Relaxed structures: TiPdSi2

In TiPdSi2, every Ti atom was replaced by Zr, Nb or Hf. Each began in the structure of TiPdSi2, and the atoms and the lattice relaxed within its symmetry.

ZrPdSi2 (Pmc21), held on the lattice of TiPdSi2, relaxed in PBEsol:
{"group": "Pmc2_1", "cell": {"a": 3.732, "b": 4.756, "c": 6.517}, "sites": [["Pd", "2b", 0.5, 0.3703, 0.3226], ["Si", "2a", 0, 0.4081, 0.0428], ["Si", "2b", 0.5, 0.117, 0.9567], ["Zr", "2a", 0, 0.1116, 0.6779]]}
